Relaxed structures: Cu2GeS3

Superlattices of Cu2GeS3 and Cu2GeSe3 were built with (001) interfaces. Each has n planes of S and then n of Se, and n was varied. Each stands free: its atoms and lattice relaxed, so the two kinds of layer share one in-plane lattice. The two pure crystals are given unstrained, in the same structure.

Cu2GeS3 (Imm2), relaxed in r2SCAN (VASP):
{"group": "Imm2", "cell": {"a": 3.749, "b": 11.102, "c": 5.273}, "sites": [["Cu", "4d", 0, 0.1668, 0.0034], ["Ge", "2b", 0, 0.5, 0.034], ["S", "2a", 0, 0, 0.2631], ["S", "4d", 0, 0.3323, 0.2599]]}

Cu4Ge2Se3S3 (Pmm2), 1 + 1 superlattice, relaxed in PBEsol (VASP):
{"group": "Pmm2", "cell": {"a": 3.858, "b": 11.33, "c": 5.366}, "sites": [["Cu", "2g", 0, 0.3315, 0.5339], ["Cu", "2h", 0.5, 0.1664, 0.98], ["Ge", "1a", 0, 0, 0.4841], ["Ge", "1d", 0.5, 0.5, 0.9702], ["S", "1c", 0.5, 0, 0.7471], ["S", "2h", 0.5, 0.3327, 0.7447], ["Se", "1b", 0, 0.5, 0.2566], ["Se", "2g", 0, 0.1738, 0.2411]]}

Cu4Ge2Se3S3 (Pmm2), 2 + 2 superlattice, relaxed in r2SCAN (VASP):
{"group": "Pmm2", "cell": {"a": 3.872, "b": 11.398, "c": 10.815}, "sites": [["Cu", "2g", 0, 0.3322, 0.2551], ["Cu", "2g", 0, 0.3329, 0.7512], ["Cu", "2h", 0.5, 0.1653, 0.5249], ["Cu", "2h", 0.5, 0.1693, 0.9828], ["Ge", "1a", 0, 0, 0.2338], ["Ge", "1a", 0, 0, 0.7428], ["Ge", "1d", 0.5, 0.5, 0.5001], ["Ge", "1d", 0.5, 0.5, 0.9757], ["S", "1b", 0, 0.5, 0.6277], ["S", "1c", 0.5, 0, 0.8692], ["S", "2g", 0, 0.165, 0.6316], ["S", "2h", 0.5, 0.3349, 0.8644], ["Se", "1b", 0, 0.5, 0.1196], ["Se", "1c", 0.5, 0, 0.3779], ["Se", "2g", 0, 0.1723, 0.1141], ["Se", "2h", 0.5, 0.3269, 0.3812]]}

Cu4Ge2Se3S3 (Pmm2), 2 + 2 superlattice, relaxed in PBEsol (VASP):
{"group": "Pmm2", "cell": {"a": 3.862, "b": 11.332, "c": 10.718}, "sites": [["Cu", "2g", 0, 0.3324, 0.2558], ["Cu", "2g", 0, 0.3332, 0.7508], ["Cu", "2h", 0.5, 0.165, 0.525], ["Cu", "2h", 0.5, 0.1694, 0.9827], ["Ge", "1a", 0, 0, 0.2344], ["Ge", "1a", 0, 0, 0.7434], ["Ge", "1d", 0.5, 0.5, 0.5012], ["Ge", "1d", 0.5, 0.5, 0.9757], ["S", "1b", 0, 0.5, 0.6297], ["S", "1c", 0.5, 0, 0.8711], ["S", "2g", 0, 0.1668, 0.6303], ["S", "2h", 0.5, 0.3332, 0.8626], ["Se", "1b", 0, 0.5, 0.1215], ["Se", "1c", 0.5, 0, 0.3802], ["Se", "2g", 0, 0.1742, 0.1127], ["Se", "2h", 0.5, 0.3252, 0.3802]]}

Cu2GeSe3 (Imm2), relaxed in r2SCAN (VASP):
{"group": "Imm2", "cell": {"a": 3.985, "b": 11.727, "c": 5.542}, "sites": [["Cu", "4d", 0, 0.3327, 0.9979], ["Ge", "2a", 0, 0, 0.9684], ["Se", "2b", 0, 0.5, 0.7424], ["Se", "4d", 0, 0.1699, 0.7349]]}
